Relaxed structures: La2ZnPtO6

In La2ZnPtO6, every La atom was replaced by Y or Lu. Each began in the structure of La2ZnPtO6, and the atoms and the lattice relaxed within its symmetry.

Y2ZnPtO6 (C2/m), unstable to distortion according to a learned potential, relaxed in PBEsol (VASP):
{"group": "C2/m", "cell": {"a": 9.668, "b": 5.353, "c": 5.436, "beta": 123.47}, "sites": [["O", "4i", 0.2409, 0.5, 0.6203], ["O", "8j", 0.0765, 0.2521, 0.8263], ["Pt", "2d", 0, 0.5, 0.5], ["Y", "4i", 0.2491, 0.5, 0.2217], ["Zn", "2a", 0, 0, 0]]}

Y2ZnPtO6 (C2/m), unstable to distortion according to a learned potential, relaxed in r2SCAN (VASP):
{"group": "C2/m", "cell": {"a": 9.689, "b": 5.393, "c": 5.457, "beta": 123.55}, "sites": [["O", "4i", 0.2416, 0.5, 0.6208], ["O", "8j", 0.0752, 0.2516, 0.8251], ["Pt", "2d", 0, 0.5, 0.5], ["Y", "4i", 0.249, 0.5, 0.2217], ["Zn", "2a", 0, 0, 0]]}

Lu2ZnPtO6 (C2/m), unstable to distortion according to a learned potential, relaxed in PBEsol (VASP):
{"group": "C2/m", "cell": {"a": 9.675, "b": 5.339, "c": 5.337, "beta": 122.66}, "sites": [["Lu", "4i", 0.2488, 0.5, 0.215], ["O", "4i", 0.2382, 0.5, 0.6097], ["O", "8j", 0.0813, 0.2519, 0.8315], ["Pt", "2d", 0, 0.5, 0.5], ["Zn", "2a", 0, 0, 0]]}

Lu2ZnPtO6 (C2/m), unstable to distortion according to a learned potential, relaxed in r2SCAN (VASP):
{"group": "C2/m", "cell": {"a": 9.69, "b": 5.373, "c": 5.359, "beta": 122.8}, "sites": [["Lu", "4i", 0.2489, 0.5, 0.2148], ["O", "4i", 0.2391, 0.5, 0.6102], ["O", "8j", 0.0802, 0.2514, 0.8306], ["Pt", "2d", 0, 0.5, 0.5], ["Zn", "2a", 0, 0, 0]]}

Lu2ZnPtO6 (C2/m), held on the lattice of La2ZnPtO6, relaxed in HSE06 (VASP):
{"group": "C2/m", "cell": {"a": 9.784, "b": 5.547, "c": 5.666, "beta": 125.2}, "sites": [["Lu", "4i", 0.2497, 0.5, 0.2873], ["O", "4i", 0.2375, 0.5, 0.8776], ["O", "8j", 0.0792, 0.2549, 0.3366], ["Pt", "2d", 0, 0.5, 0.5], ["Zn", "2a", 0, 0, 0]]}

Lu2ZnPtO6 (C2/m), held on the lattice of La2ZnPtO6, relaxed in PBEsol (VASP):
{"group": "C2/m", "cell": {"a": 9.741, "b": 5.509, "c": 5.674, "beta": 125.5}, "sites": [["Lu", "4i", 0.25, 0.5, 0.2872], ["O", "4i", 0.2408, 0.5, 0.881], ["O", "8j", 0.08, 0.2542, 0.3351], ["Pt", "2d", 0, 0.5, 0.5], ["Zn", "2a", 0, 0, 0]]}

Lu2ZnPtO6 (C2/m), held on the lattice of La2ZnPtO6, relaxed in r2SCAN (VASP):
{"group": "C2/m", "cell": {"a": 9.793, "b": 5.552, "c": 5.694, "beta": 125.5}, "sites": [["Lu", "4i", 0.2497, 0.5, 0.2868], ["O", "4i", 0.2411, 0.5, 0.8813], ["O", "8j", 0.0795, 0.2538, 0.3344], ["Pt", "2d", 0, 0.5, 0.5], ["Zn", "2a", 0, 0, 0]]}
